Relaxed structures: Ga2Al2PAs3

One point defect at a time was put into strained Ga2Al2PAs3: Ga vacancy; Al-on-As antisite (next to 2 Al and 2 Ga). The perfect cell has 32 atoms. Its lattice was held, and the atoms relaxed.

A neutral Ga vacancy in Ga2Al2PAs3 (P-4m2), under +0.5% of biaxial strain in the (001) plane (on the ordered crystal's own axes), 32-atom cell, relaxed in PBEsol:
{"group": "Imm2", "cell": {"a": 7.988, "b": 7.988, "c": 22.297}, "sites": [["Al", "2a", 0, 0, 0.441], ["Al", "2a", 0, 0, 0.9411], ["Al", "2b", 0, 0.5, 0.4432], ["Al", "2b", 0, 0.5, 0.9387], ["Al", "8e", 0.2469, 0.2585, 0.0624], ["As", "4c", 0.229, 0.5, 0.1322], ["As", "4c", 0.2463, 0, 0.3746], ["As", "4c", 0.2482, 0.5, 0.377], ["As", "4c", 0.2497, 0, 0.1224], ["As", "4d", 0, 0.2486, 0.7499], ["As", "4d", 0, 0.2681, 0.2415], ["Ga", "2a", 0, 0, 0.1864], ["Ga", "2a", 0, 0, 0.6851], ["Ga", "2b", 0, 0.5, 0.6864], ["Ga", "8e", 0.2428, 0.2532, 0.3104], ["P", "4d", 0, 0.2464, 0.5025], ["P", "4d", 0, 0.2523, 0.0001]]}

A neutral Al-on-As antisite (next to 2 Al and 2 Ga) in Ga2Al2PAs3 (P-4m2), under +0.5% of biaxial strain in the (001) plane (on the ordered crystal's own axes), 32-atom cell, relaxed in PBEsol:
32
Lattice="0 7.9885 0 -7.9885 0 0 3.9942 3.9942 11.1486" pbc="T T T"
Al -3.932 1.997 1.241
Al -0.062 1.997 1.241
Al -3.98 5.991 1.327
Al -0.014 5.991 1.327
As -5.991 5.991 2.737
As -1.997 5.991 2.743
Al -5.991 1.997 2.769
As -1.997 1.997 2.766
Ga -5.991 4.032 4.214
Ga -1.997 4.01 4.162
Ga -5.991 7.951 4.214
Ga -1.997 7.973 4.162
As -3.977 4.025 5.591
As -0.017 4.025 5.591
As -3.977 7.958 5.591
As -0.017 7.958 5.591
Ga -3.962 5.991 7.048
Ga -0.032 5.991 7.048
Ga -3.972 9.986 6.963
Ga -0.022 9.986 6.963
As 1.997 9.986 8.328
As 1.997 5.991 8.412
As -1.997 9.986 8.406
As -1.997 5.991 8.489
Al 1.997 3.958 9.777
Al 1.997 8.025 9.777
Al -1.997 3.974 9.851
Al -1.997 8.008 9.851
P 0.028 8.019 11.123
P 3.967 8.019 11.123
P 0.028 11.953 11.123
P 3.967 11.953 11.123
